Relaxed structures: CuAlTe2

In CuAlTe2, every Al atom was replaced by Sc, Ga or In. Each began in the structure of CuAlTe2, and the atoms and the lattice relaxed within its symmetry.

CuAlTe2 (Pm), relaxed in rev-vdW-DF2 (VASP):
{"group": "Pm", "cell": {"a": 4.113, "b": 4.105, "c": 6.208, "beta": 91.03}, "sites": [["Al", "1b", 0.5494, 0.5, 0.0011], ["Cu", "1a", 0.9975, 0, 0.9995], ["Te", "1a", 0.5142, 0, 0.2781], ["Te", "1b", 0.0494, 0.5, 0.7237]]}

CuScTe2 (started in P-4m2), relaxed in r2SCAN+D3(BJ) (GPAW):
{"group": "Pm", "cell": {"a": 4.355, "b": 4.355, "c": 6.144, "beta": 90.01}, "sites": [["Cu", "1a", 0.9723, 0, 0.0006], ["Sc", "1b", 0.4724, 0.5, 0.0006], ["Te", "1a", 0.4724, 0, 0.2696], ["Te", "1b", 0.9723, 0.5, 0.7316]]}

CuGaTe2 (Pm), relaxed in rev-vdW-DF2 (VASP):
{"group": "Pm", "cell": {"a": 4.191, "b": 4.153, "c": 5.937, "beta": 92.22}, "sites": [["Cu", "1a", 0.9709, 0, 0.9975], ["Ga", "1b", 0.5736, 0.5, 0.0021], ["Te", "1a", 0.4942, 0, 0.2874], ["Te", "1b", 0.0718, 0.5, 0.7154]]}

CuInTe2 (Pm), relaxed in r2SCAN+D3(BJ) (GPAW):
{"group": "Pm", "cell": {"a": 4.297, "b": 4.293, "c": 6.12, "beta": 90.93}, "sites": [["Cu", "1a", 0.0077, 0, 0.0001], ["In", "1b", 0.5484, 0.5, 0.0011], ["Te", "1a", 0.5106, 0, 0.2897], ["Te", "1b", 0.0438, 0.5, 0.7115]]}

CuScTe2 (Pm), held on the lattice of CuAlTe2, relaxed in rev-vdW-DF2 (VASP):
{"group": "Pm", "cell": {"a": 4.116, "b": 4.107, "c": 6.197, "beta": 91.1}, "sites": [["Cu", "1a", 0.0275, 0, 0.001], ["Sc", "1b", 0.529, 0.5, 0.0002], ["Te", "1a", 0.5327, 0, 0.2895], ["Te", "1b", 0.0214, 0.5, 0.7117]]}

CuScTe2 (Pm), held on the lattice of CuAlTe2, relaxed in r2SCAN+D3(BJ) (GPAW):
{"group": "Pm", "cell": {"a": 4.087, "b": 4.081, "c": 6.263, "beta": 90.83}, "sites": [["Cu", "1a", 0.0275, 0, 0.0009], ["Sc", "1b", 0.5286, 0.5, 0.0003], ["Te", "1a", 0.5318, 0, 0.2842], ["Te", "1b", 0.0228, 0.5, 0.717]]}
